Orthorhombic NbNi5Mo6 from first principles

NbNi5Mo6 was built from NbW5Mo6 (Immm) by replacing W by Ni.

Method
We optimised the atoms and lattice with plane-wave r2SCAN, keeping the symmetry. We then ran the hybrid HSE06 on the result. For comparison we relaxed it with PBEsol and the machine-learned potential PET-OMat-S.

Computing times, on virtual CPUs of a shared Intel Xeon server
Method | k-points | One run
r2SCAN | 8×8×8 | 3.9 min on 4 CPUs
PBEsol | 8×8×8 | 3.1 min on 4 CPUs
r2SCAN+rVV10 | 8×8×8 | 3.9 min on 2 CPUs
HSE06 | 8×8×8 | 3.8 min on 16 CPUs
PET-OMat-S | n/a | under 1 s on 1 CPU
One run is the wall time to compute the 12-atom cell from scratch, at fixed geometry with those k-points, plus any analysis of its bands, orbitals and charges, which differs between methods.

A machine-learned potential finds that this structure, once disturbed, distorts and gains at least 89 meV per atom. The properties listed below are for a state with no moment on Ni. HSE06 tends to make a metal's bands too wide and its moments too large, so a GGA is often nearer to measurement. The density of states is a broadened average over interpolated bands, and can be 20% or more from the value at the Fermi level itself. A review of the runs doubts the formation energy from r2SCAN, r2SCAN+rVV10 and HSE06, as the reference from which the result counts may be unsound.

Structure
The crystal is orthorhombic (Immm). Its primitive cell in POSCAR format:
NbNi5Mo6
1.0
-4.461 0 0
0 5.4314 0
2.2305 -2.7157 -6.8141
Nb Mo Ni
1 6 5
Direct
0 0 0
0.5 0.7265 0
0.5 0.2735 0
0.8217 0.089 0.6434
0.1783 0.911 0.3566
0.8217 0.5545 0.6434
0.1783 0.4455 0.3566
0 0.5 0
0.6657 0.6657 0.3315
0.3343 0.3343 0.6685
0.3512 0.8512 0.7023
0.6488 0.1488 0.2977

Properties
Property | Method and value
Formation energy (eV/atom) | r2SCAN gives 0.232, PBEsol gives 0.176, PET-OMat-S gives 0.179
Volume per atom (Å³) | r2SCAN gives 13.76, PBEsol gives 13.53, PET-OMat-S gives 13.97
Density of states within 0.4 eV of E_F (states/eV per atom) | r2SCAN gives 1.14, HSE06 gives 0.78, PBEsol gives 1.20

It has no band gap in r2SCAN, and the states at the Fermi level are mainly Mo d and Ni d. It has none in HSE06 either.

Stability
At 0 K, PET-OMat-S finds it unstable, with imaginary vibration at the zone centre (down to 63i cm⁻¹). In r2SCAN it is unstable against its elements.